Relaxed structures: BiTaO4

In BiTaO4, one Ta atom in 4 (site 1 of 2) was replaced by Na, Re or Ir. All runs used one cell of 24 atoms, in which the atoms and the lattice relaxed.

BiTaO4 (P-1), relaxed in r2SCAN+rVV10:
{"group": "P-1", "cell": {"a": 5.567, "b": 7.645, "c": 7.765, "alpha": 102.77, "beta": 90.11, "gamma": 93.44}, "sites": [["Bi", "2i", 0.2141, 0.17, 0.3869], ["Bi", "2i", 0.2656, 0.1205, 0.8816], ["O", "2i", 0.0437, 0.8473, 0.8587], ["O", "2i", 0.061, 0.4522, 0.7827], ["O", "2i", 0.0617, 0.8945, 0.3278], ["O", "2i", 0.2037, 0.6697, 0.5502], ["O", "2i", 0.3442, 0.6825, 0.0539], ["O", "2i", 0.4217, 0.4505, 0.2722], ["O", "2i", 0.4565, 0.1651, 0.6339], ["O", "2i", 0.4891, 0.1053, 0.1779], ["Ta", "2i", 0.2576, 0.6763, 0.3086], ["Ta", "2i", 0.2757, 0.6567, 0.8074]]}

BiTaO4 (P-1), relaxed in HSE12:
{"group": "P-1", "cell": {"a": 5.581, "b": 7.686, "c": 7.8, "alpha": 102.56, "beta": 90.22, "gamma": 93.62}, "sites": [["Bi", "2i", 0.2136, 0.1631, 0.3805], ["Bi", "2i", 0.2706, 0.1172, 0.875], ["O", "2i", 0.0462, 0.849, 0.8494], ["O", "2i", 0.055, 0.4582, 0.7794], ["O", "2i", 0.0647, 0.8923, 0.3271], ["O", "2i", 0.2128, 0.6705, 0.5478], ["O", "2i", 0.3369, 0.6868, 0.0523], ["O", "2i", 0.4278, 0.4535, 0.2672], ["O", "2i", 0.4547, 0.1665, 0.6387], ["O", "2i", 0.4898, 0.1055, 0.1799], ["Ta", "2i", 0.259, 0.6743, 0.3092], ["Ta", "2i", 0.2751, 0.6576, 0.8076]]}

Na substituting for Ta (site 1 of 2) in BiTaO4 (P-1), 1 in 4, relaxed in r2SCAN:
24
Lattice="5.3244 0.0607 -0.0644 -0.3473 7.974 0.3471 -0.1117 -1.4095 7.4719" pbc="T T T"
O 1.757 5.431 0.513
O -0.028 1.344 1.014
O 2.615 0.46 1.273
Bi 3.56 6.524 1.331
Ta 3.751 2.573 1.445
O 4.339 4.273 1.578
O 2.089 2.719 2.405
Na 1.036 4.72 2.559
Bi 1.137 0.859 2.764
O -0.125 6.996 3.155
O 2.724 6.053 3.254
O 4.592 1.946 3.354
O 2.235 0.742 4.533
O 0.068 4.552 4.536
Bi 4.008 6.074 4.82
O 4.753 0.006 5.243
Ta 3.839 1.82 5.217
O 2.752 3.401 5.286
O 0.117 2.45 6.13
O 2.347 5.877 6.085
Ta 1.16 4.112 6.183
Bi 1.311 -0.375 6.628
O -0.137 5.611 6.772
O 3.161 1.271 7.042

Na substituting for Ta (site 1 of 2) in BiTaO4 (P-1), 1 in 4, relaxed in PBEsol:
24
Lattice="5.3227 0.0553 -0.069 -0.3551 7.9473 0.3569 -0.1169 -1.3954 7.4621" pbc="T T T"
O 1.744 5.407 0.525
O -0.03 1.345 1.008
O 2.627 0.486 1.26
Bi 3.561 6.506 1.323
Ta 3.741 2.552 1.441
O 4.313 4.27 1.567
O 2.092 2.718 2.422
Na 1.023 4.702 2.564
Bi 1.136 0.852 2.761
O -0.139 6.954 3.146
O 4.58 1.946 3.338
O 2.696 6.059 3.257
O 2.233 0.738 4.544
O 0.061 4.523 4.544
Bi 3.989 6.044 4.823
O 4.757 0.013 5.221
Ta 3.838 1.819 5.204
O 2.757 3.409 5.287
O 0.128 2.423 6.13
O 2.321 5.867 6.101
Ta 1.153 4.099 6.181
Bi 1.316 -0.35 6.61
O -0.159 5.583 6.785
O 3.149 1.267 7.024

Na substituting for Ta (site 1 of 2) in BiTaO4 (P-1), 1 in 4, relaxed in r2SCAN+rVV10:
24
Lattice="5.3116 0.0525 -0.0689 -0.3576 7.8769 0.3615 -0.1162 -1.3782 7.4539" pbc="T T T"
O 1.758 5.339 0.537
O -0.046 1.322 1.009
O 2.607 0.479 1.268
Bi 3.561 6.459 1.331
Ta 3.728 2.545 1.433
O 4.333 4.243 1.569
O 2.075 2.711 2.413
Na 1.018 4.686 2.577
Bi 1.133 0.849 2.755
O -0.125 6.889 3.161
O 4.575 1.928 3.334
O 2.695 6.002 3.257
O 2.219 0.745 4.53
O 0.051 4.458 4.54
Bi 3.969 5.96 4.822
O 4.725 -0.007 5.211
Ta 3.836 1.812 5.188
O 2.765 3.406 5.273
O 0.147 2.369 6.139
O 2.308 5.829 6.095
Ta 1.153 4.059 6.196
Bi 1.291 -0.324 6.597
O -0.165 5.522 6.775
O 3.133 1.279 7.015

Na substituting for Ta (site 1 of 2) in BiTaO4 (P-1), 1 in 4, relaxed in HSE06:
24
Lattice="5.3077 0.0631 -0.0605 -0.3429 8.0284 0.342 -0.1066 -1.4231 7.4567" pbc="T T T"
O 1.751 5.484 0.499
O -0.007 1.354 1.016
O 2.596 0.433 1.275
Bi 3.537 6.556 1.342
Ta 3.754 2.583 1.448
O 4.32 4.278 1.582
O 2.087 2.7 2.388
Na 1.05 4.719 2.552
Bi 1.136 0.866 2.76
O -0.132 7.085 3.153
O 2.742 6.079 3.252
O 4.6 1.948 3.351
O 2.235 0.743 4.498
O 0.057 4.642 4.528
Bi 4.014 6.163 4.807
O 4.744 0.008 5.247
Ta 3.813 1.829 5.217
O 2.71 3.382 5.271
O 0.083 2.524 6.096
O 2.378 5.895 6.053
Ta 1.155 4.159 6.162
Bi 1.312 -0.417 6.639
O -0.114 5.682 6.752
O 3.171 1.264 7.032

Na substituting for Ta (site 1 of 2) in BiTaO4 (P-1), 1 in 4, relaxed in HSE12:
24
Lattice="5.2942 0.0615 -0.0602 -0.344 7.999 0.3441 -0.1057 -1.4152 7.4407" pbc="T T T"
O 1.75 5.463 0.502
O -0.008 1.344 1.015
O 2.587 0.432 1.278
Bi 3.527 6.531 1.342
Ta 3.743 2.571 1.447
O 4.308 4.264 1.582
O 2.077 2.688 2.384
Na 1.046 4.704 2.552
Bi 1.133 0.862 2.755
O 2.736 6.058 3.246
O -0.13 7.062 3.156
O 4.593 1.938 3.343
O 2.227 0.743 4.483
O 0.047 4.625 4.521
Bi 4 6.139 4.797
O 4.728 0.003 5.234
Ta 3.803 1.824 5.206
O 2.705 3.376 5.258
O 2.373 5.876 6.039
O 0.089 2.511 6.085
Ta 1.152 4.147 6.153
Bi 1.3 -0.409 6.625
O -0.112 5.666 6.735
O 3.166 1.263 7.016

Re substituting for Ta (site 1 of 2) in BiTaO4 (P-1), 1 in 4, spin-polarized, relaxed in r2SCAN:
24
Lattice="5.5913 -0.0236 0.0032 -0.4849 7.7066 -0.0478 0.0061 -1.7291 7.5362" pbc="T T T"
O 1.492 5.163 0.361
Bi 3.663 6.638 0.744
O 5.266 0.845 1.047
O 2.661 0.532 1.336
Ta 3.887 2.289 1.509
O 5.143 3.693 1.679
O 2.279 3.142 2.062
Re 1.13 4.715 2.244
O -0.112 6.28 2.479
O 2.587 5.814 2.701
Bi 1.08 0.581 2.959
O 4.291 1.684 3.386
O 0.805 4.268 4.097
Bi 4.052 5.347 4.504
O 2.459 0.141 4.781
O 5.194 -0.364 5.047
Ta 3.969 1.266 5.247
O 2.93 2.921 5.456
O 0.093 2.17 5.829
Ta 1.213 3.673 5.995
O 2.452 5.446 6.195
O -0.182 5.065 6.417
Bi 1.437 -0.638 6.683
O 3.562 0.779 7.138

Re substituting for Ta (site 1 of 2) in BiTaO4 (P-1), 1 in 4, spin-polarized, relaxed in PBEsol:
24
Lattice="5.5616 -0.0173 0.0082 -0.4738 7.6906 -0.0284 0.0109 -1.7063 7.5114" pbc="T T T"
O 1.513 5.15 0.382
Bi 3.643 6.62 0.756
O 5.249 0.874 1.025
O 2.646 0.544 1.341
Ta 3.863 2.283 1.521
O 5.097 3.712 1.676
O 2.236 3.133 2.083
Re 1.119 4.702 2.244
O -0.105 6.252 2.47
O 2.582 5.796 2.72
Bi 1.057 0.592 2.977
O 4.31 1.701 3.38
O 0.792 4.252 4.096
Bi 4.036 5.34 4.503
O 2.457 0.177 4.76
O 5.191 -0.339 5.031
Ta 3.966 1.288 5.254
O 2.96 2.97 5.427
O 0.13 2.152 5.837
Ta 1.224 3.686 5.983
O 2.453 5.453 6.196
O -0.175 5.055 6.429
Bi 1.422 -0.608 6.678
O 3.517 0.819 7.123

Re substituting for Ta (site 1 of 2) in BiTaO4 (P-1), 1 in 4, spin-polarized, relaxed in r2SCAN+rVV10:
24
Lattice="5.569 -0.0187 0.0012 -0.4764 7.6433 -0.0504 0.0019 -1.7178 7.517" pbc="T T T"
O 1.511 5.112 0.362
Bi 3.673 6.564 0.741
O 5.249 0.858 1.024
O 2.655 0.52 1.333
Ta 3.863 2.272 1.495
O 5.093 3.7 1.662
O 2.234 3.085 2.069
Re 1.119 4.682 2.236
O -0.111 6.248 2.46
O 2.584 5.761 2.702
Bi 1.085 0.61 2.953
O 4.293 1.682 3.37
O 0.786 4.23 4.092
Bi 4.028 5.275 4.488
O 2.454 0.136 4.754
O 5.177 -0.374 5.039
Ta 3.966 1.25 5.227
O 2.946 2.92 5.426
O 0.121 2.116 5.826
Ta 1.218 3.642 5.981
O 2.443 5.407 6.175
O -0.186 5.008 6.418
Bi 1.413 -0.615 6.665
O 3.522 0.792 7.114

Ir substituting for Ta (site 1 of 2) in BiTaO4 (P-1), 1 in 4, spin-polarized, relaxed in r2SCAN:
24
Lattice="5.5632 0.0071 0.0069 -0.44 7.6712 -0.0302 0.0019 -1.7047 7.5645" pbc="T T T"
O 1.521 5.113 0.357
Bi 3.717 6.634 0.716
O 5.25 0.891 1.055
O 2.675 0.538 1.366
Ta 3.865 2.317 1.523
O 5.068 3.747 1.712
O 2.192 3.048 2.089
Ir 1.124 4.703 2.268
O -0.112 6.267 2.514
O 2.568 5.745 2.7
Bi 1.091 0.619 2.957
O 4.31 1.707 3.403
O 0.723 4.33 4.167
Bi 4.18 5.345 4.524
O 2.491 0.161 4.801
O 5.225 -0.318 5.084
Ta 3.997 1.296 5.265
O 2.949 2.954 5.448
O 0.134 2.166 5.86
Ta 1.257 3.677 6.068
O 2.458 5.441 6.288
O -0.199 5.044 6.463
Bi 1.471 -0.569 6.698
O 3.545 0.823 7.169

Ir substituting for Ta (site 1 of 2) in BiTaO4 (P-1), 1 in 4, spin-polarized, relaxed in PBEsol:
24
Lattice="5.5367 0.0034 0.008 -0.4431 7.6483 -0.0004 0.0046 -1.6702 7.5194" pbc="T T T"
O 1.556 5.105 0.39
Bi 3.675 6.589 0.765
O 5.227 0.913 1.024
O 2.66 0.546 1.361
Ta 3.839 2.313 1.521
O 5.032 3.756 1.69
O 2.154 3.028 2.115
Ir 1.11 4.686 2.273
O -0.109 6.24 2.507
O 2.586 5.722 2.735
Bi 1.07 0.643 2.96
O 4.327 1.731 3.386
O 0.711 4.29 4.154
Bi 4.109 5.326 4.525
O 2.475 0.206 4.76
O 5.196 -0.299 5.057
Ta 3.981 1.318 5.253
O 2.973 3.008 5.406
O 0.162 2.148 5.874
Ta 1.254 3.691 6.039
O 2.454 5.45 6.254
O -0.184 5.038 6.471
Bi 1.431 -0.546 6.673
O 3.489 0.875 7.13

Ir substituting for Ta (site 1 of 2) in BiTaO4 (P-1), 1 in 4, spin-polarized, relaxed in r2SCAN+rVV10:
24
Lattice="5.541 0.0089 0.0048 -0.4358 7.6122 -0.0313 -0.0016 -1.6929 7.5403" pbc="T T T"
O 1.535 5.078 0.361
Bi 3.717 6.556 0.724
O 5.232 0.897 1.032
O 2.668 0.525 1.361
Ta 3.846 2.298 1.508
O 5.029 3.747 1.687
O 2.159 3.003 2.088
Ir 1.115 4.67 2.261
O -0.115 6.233 2.498
O 2.564 5.704 2.705
Bi 1.094 0.639 2.955
O 4.308 1.709 3.386
O 0.714 4.278 4.153
Bi 4.132 5.281 4.511
O 2.483 0.157 4.772
O 5.202 -0.329 5.07
Ta 3.987 1.283 5.245
O 2.963 2.956 5.42
O 0.16 2.116 5.856
Ta 1.256 3.652 6.045
O 2.448 5.409 6.255
O -0.203 4.993 6.453
Bi 1.443 -0.552 6.681
O 3.508 0.835 7.139

Ir substituting for Ta (site 1 of 2) in BiTaO4 (P-1), 1 in 4, spin-polarized, relaxed in HSE06:
24
Lattice="5.5643 0.0085 0.0103 -0.4383 7.6914 -0.0295 0.0061 -1.7082 7.5633" pbc="T T T"
O 1.488 5.122 0.354
Bi 3.712 6.689 0.692
O 5.25 0.882 1.081
O 2.676 0.544 1.374
Ta 3.866 2.328 1.539
O 5.079 3.738 1.738
O 2.206 3.072 2.075
Ir 1.128 4.715 2.267
O -0.1 6.273 2.526
O 2.553 5.738 2.676
Bi 1.082 0.6 2.94
O 4.296 1.704 3.411
O 0.73 4.368 4.169
Bi 4.242 5.384 4.521
O 2.5 0.156 4.815
O 5.243 -0.302 5.077
Ta 4 1.302 5.269
O 2.927 2.937 5.464
O 0.112 2.205 5.845
Ta 1.257 3.691 6.075
O 2.46 5.45 6.312
O -0.199 5.074 6.448
Bi 1.512 -0.568 6.686
O 3.565 0.799 7.174

Ir substituting for Ta (site 1 of 2) in BiTaO4 (P-1), 1 in 4, spin-polarized, relaxed in HSE12:
24
Lattice="5.556 0.0094 0.0097 -0.4363 7.6687 -0.0357 0.005 -1.7094 7.5541" pbc="T T T"
O 1.477 5.11 0.349
Bi 3.71 6.67 0.681
O 5.24 0.874 1.085
O 2.673 0.537 1.372
Ta 3.861 2.32 1.536
O 5.07 3.727 1.737
O 2.203 3.063 2.063
Ir 1.128 4.703 2.26
O -0.097 6.257 2.52
O 2.545 5.722 2.664
Bi 1.086 0.596 2.931
O 4.28 1.695 3.405
O 0.734 4.356 4.161
Bi 4.241 5.363 4.509
O 2.496 0.145 4.811
O 5.235 -0.308 5.067
Ta 3.996 1.292 5.26
O 2.922 2.921 5.461
O 0.112 2.193 5.83
Ta 1.255 3.678 6.063
O 2.454 5.432 6.304
O -0.202 5.057 6.431
Bi 1.514 -0.565 6.674
O 3.563 0.784 7.163
